Relaxed structures: Ba2Bi2S5

Films of Ba2Bi2S5 were cut with (100) or (110) faces. Each has the bulk's composition, and bare surfaces. Indices refer to the conventional cell of the ordered crystal (C2/m). The in-plane lattice was held at the bulk's, and all atoms relaxed.

Ba2Bi2S5 (C2/m), relaxed in HSE06:
{"group": "C2/m", "cell": {"a": 14.582, "b": 5.355, "c": 8.486, "beta": 125.22}, "sites": [["Ba", "4i", 0.1194, 0.5, 0.2659], ["Bi", "4i", 0.1101, 0, 0.8075], ["S", "2a", 0, 0, 0], ["S", "4i", 0.121, 0, 0.493], ["S", "4i", 0.1449, 0.5, 0.9126]]}

The (100) surface of Ba2Bi2S5 (C2/m), 11.8 Å film, relaxed in HSE06:
18
Lattice="8.4846 0 0 0 5.3517 0 0 0 22.3434" pbc="T T F"
S 2.296 0 6.581
Ba 5.506 0 6.713
S 7.389 2.676 6.773
Bi 1.594 2.676 7.049
S 4.318 2.676 8.125
Bi 6.703 2.676 9.36
Ba 3.018 0 9.613
S 1.162 2.676 9.606
S 6.178 0 9.767
S 6.348 2.676 12.577
S 2.879 0 12.738
Ba 1.023 2.676 12.73
Bi 5.823 0 12.984
S 8.207 0 14.219
Bi 2.447 0 15.295
S 5.137 0 15.57
Ba 7.02 2.676 15.63
S 1.745 2.676 15.762

The (100) surface of Ba2Bi2S5 (C2/m), 11.8 Å film, relaxed in PBEsol:
18
Lattice="8.407 0 0 0 5.3168 0 0 0 22.3434" pbc="T T F"
S 2.254 0 6.575
Ba 5.426 0 6.778
S 7.241 2.658 6.821
Bi 1.549 2.658 7.07
S 4.195 2.658 8.175
Bi 6.634 2.658 9.45
Ba 2.925 0 9.604
S 1.09 2.658 9.657
S 6.046 0 9.83
S 6.365 2.658 12.513
S 2.914 0 12.687
Ba 1.079 2.658 12.74
Bi 5.777 0 12.894
S 8.216 0 14.169
Bi 2.455 0 15.274
S 5.17 0 15.523
Ba 6.985 2.658 15.566
S 1.75 2.658 15.768

The (100) surface of Ba2Bi2S5 (C2/m), 11.8 Å film, relaxed in r2SCAN:
18
Lattice="8.5073 0 0 0 5.3719 0 0 0 22.3434" pbc="T T F"
S 2.298 0 6.558
Ba 5.531 0 6.71
S 7.408 2.686 6.76
Bi 1.597 2.686 7.04
S 4.322 2.686 8.137
Bi 6.731 2.686 9.381
Ba 3.026 0 9.61
S 1.155 2.686 9.618
S 6.212 0 9.792
S 6.347 2.686 12.552
S 2.897 0 12.726
Ba 1.025 2.686 12.733
Bi 5.828 0 12.963
S 8.238 0 14.206
Bi 2.455 0 15.304
S 5.151 0 15.584
Ba 7.028 2.686 15.634
S 1.754 2.686 15.786

The (110) surface of Ba2Bi2S5 (C2/m), 9.7 Å film, relaxed in HSE06:
18
Lattice="7.7684 0.0137 0 -3.1872 7.1278 0 0 0 21.5443" pbc="T T F"
S 1.453 1.469 6.462
Ba 3.942 6.388 6.821
S -1.361 4.855 7.781
Bi 0.054 7.012 7.775
S 5.993 1.397 8.511
Bi 0.532 2.75 8.601
S 2.183 5.05 8.882
S 2.514 1.004 9.921
Ba 4.559 3.603 10.23
Ba 2.224 7.086 11.314
S -0.312 2.544 11.623
S 4.599 5.64 12.662
Bi 1.669 0.798 12.943
S 3.977 2.165 13.034
Bi -1.04 3.664 13.769
S 0.375 5.821 13.763
Ba 2.84 4.301 14.723
S 0.748 2.079 15.082

The (110) surface of Ba2Bi2S5 (C2/m), 9.7 Å film, relaxed in PBEsol:
18
Lattice="7.6894 0.0002 0 -3.1671 7.0868 0 0 0 21.5443" pbc="T T F"
S 1.469 1.451 6.515
Ba 3.944 6.331 6.859
S -1.363 4.783 7.853
Bi 0.092 6.975 7.851
S 5.869 1.345 8.496
Bi 0.509 2.762 8.651
S 2.148 5.017 8.915
S 2.505 1.021 10.009
Ba 4.499 3.549 10.228
Ba 2.196 7.059 11.317
S -0.332 2.5 11.535
S 4.547 5.591 12.629
Bi 1.664 0.759 12.893
S 3.993 2.176 13.048
Bi -1.086 3.633 13.694
S 0.369 5.825 13.691
Ba 2.751 4.277 14.686
S 0.704 2.07 15.029

The (110) surface of Ba2Bi2S5 (C2/m), 9.7 Å film, relaxed in r2SCAN:
18
Lattice="7.7807 0.0067 0 -3.1987 7.1613 0 0 0 21.5443" pbc="T T F"
S 1.467 1.475 6.452
Ba 3.946 6.405 6.804
S -1.371 4.865 7.783
Bi 0.054 7.044 7.777
S 5.984 1.389 8.491
Bi 0.525 2.769 8.601
S 2.182 5.056 8.886
S 2.513 0.999 9.938
Ba 4.567 3.609 10.23
Ba 2.217 7.12 11.315
S -0.311 2.562 11.607
S 4.602 5.673 12.658
Bi 1.677 0.792 12.944
S 3.999 2.179 13.053
Bi -1.051 3.679 13.767
S 0.374 5.857 13.761
Ba 2.838 4.324 14.74
S 0.734 2.087 15.092
